Crystal record: Lu2NAs (P3m1)

Lu2NAs was built from La2NAs (P3m1; itself made from AlN by substitution) by replacing La by Y, then replacing Y by Lu.

Method
PBEsol: plane-wave DFT (VASP), gave the structure
PBE0@PBE: hybrid DFT (GPAW), at the PBEsol geometry
SevenNet-l3i5: machine-learned potential, relaxed for itself
r2SCAN: meta-GGA DFT (VASP), at the PBEsol geometry

Computing times, on virtual CPUs of a shared server
Method | k-points | One run
PBEsol (VASP) | 10×10×5 | not given
r2SCAN (VASP) | 10×10×5 | not given
PBE0@PBE (GPAW) | 6×6×3 | 4.4 min on 4 CPUs
SevenNet-l3i5 | n/a | under 1 s on 1 CPU
One run is the wall time to compute the 4-atom cell from scratch, at fixed geometry with those k-points, plus any analysis of its bands, orbitals and charges, which differs between methods.

A machine-learned potential finds that this structure, once disturbed, distorts and gains at least 145 meV per atom.

Structure
Trigonal, P3m1 (No. 156), with a = 3.926 Å, c = 6.672 Å
N 1a (0, 0, 0.381)
As 1b (1/3, 2/3, 0.864)
Lu 1b (1/3, 2/3, 0.461), 1a (0, 0, 0.054)

Properties
Property | Method and value
Band gap (eV) | PBEsol gives 0.76, PBE0@PBE gives 2.25, r2SCAN gives 1.24
Formation energy (eV/atom) | PBEsol gives −1.135, SevenNet-l3i5 gives −1.184
Volume per atom (Å³) | PBEsol gives 22.26, SevenNet-l3i5 gives 22.31
Harmonic-mean electron mass (m_e) | PBEsol gives 0.254, r2SCAN gives 0.286

In PBEsol the gap is indirect; the valence edge is mainly As p and Lu d.

Stability
At 0 K, SevenNet-l3i5 finds it unstable against strain.